Relaxed structures: TiCoNi2Ge2

In TiCoNi2Ge2, every Co atom was replaced by Ru or Ir. Each began in the structure of TiCoNi2Ge2, and the atoms and the lattice relaxed within its symmetry.

TiCoNi2Ge2 (P4mm), spin-polarized, relaxed in PBEsol:
{"group": "P4mm", "cell": {"a": 3.576, "c": 6.05}, "sites": [["Co", "1a", 0, 0, 0.3378], ["Ge", "1a", 0, 0, 0.7348], ["Ge", "1b", 0.5, 0.5, 0.2581], ["Ni", "2c", 0, 0.5, 0.0015], ["Ti", "1b", 0.5, 0.5, 0.6664]]}

TiCoNi2Ge2 (P4mm), spin-polarized, relaxed in HSE12s (doubtful):
{"group": "P4mm", "cell": {"a": 3.744, "c": 6.105}, "sites": [["Co", "1a", 0, 0, 0.3224], ["Ge", "1a", 0, 0, 0.745], ["Ge", "1b", 0.5, 0.5, 0.252], ["Ni", "2c", 0, 0.5, 0.0014], ["Ti", "1b", 0.5, 0.5, 0.6779]]}

TiRuNi2Ge2 (P4mm), unstable to distortion according to a learned potential, relaxed in r2SCAN:
{"group": "P4mm", "cell": {"a": 3.562, "c": 6.337}, "sites": [["Ge", "1a", 0, 0, 0.7564], ["Ge", "1b", 0.5, 0.5, 0.2412], ["Ni", "2c", 0, 0.5, 0.9969], ["Ru", "1a", 0, 0, 0.3663], ["Ti", "1b", 0.5, 0.5, 0.6422]]}

TiRuNi2Ge2 (P4mm), unstable to distortion according to a learned potential, relaxed in HSE06:
{"group": "P4mm", "cell": {"a": 3.517, "c": 6.448}, "sites": [["Ge", "1a", 0, 0, 0.7614], ["Ge", "1b", 0.5, 0.5, 0.2363], ["Ni", "2c", 0, 0.5, 0.9966], ["Ru", "1a", 0, 0, 0.3775], ["Ti", "1b", 0.5, 0.5, 0.6316]]}

TiRuNi2Ge2 (P4mm), unstable to distortion according to a learned potential, relaxed in HSE12s:
{"group": "P4mm", "cell": {"a": 3.503, "c": 6.444}, "sites": [["Ge", "1a", 0, 0, 0.7624], ["Ge", "1b", 0.5, 0.5, 0.2351], ["Ni", "2c", 0, 0.5, 0.9965], ["Ru", "1a", 0, 0, 0.379], ["Ti", "1b", 0.5, 0.5, 0.6304]]}

TiIrNi2Ge2 (P4mm), relaxed in HSE06:
{"group": "P4mm", "cell": {"a": 3.61, "c": 6.173}, "sites": [["Ge", "1a", 0, 0, 0.7557], ["Ge", "1b", 0.5, 0.5, 0.243], ["Ir", "1a", 0, 0, 0.3593], ["Ni", "2c", 0, 0.5, 0.9962], ["Ti", "1b", 0.5, 0.5, 0.6495]]}

TiIrNi2Ge2 (P4mm), relaxed in HSE12s:
{"group": "P4mm", "cell": {"a": 3.597, "c": 6.171}, "sites": [["Ge", "1a", 0, 0, 0.7573], ["Ge", "1b", 0.5, 0.5, 0.241], ["Ir", "1a", 0, 0, 0.3613], ["Ni", "2c", 0, 0.5, 0.9962], ["Ti", "1b", 0.5, 0.5, 0.648]]}
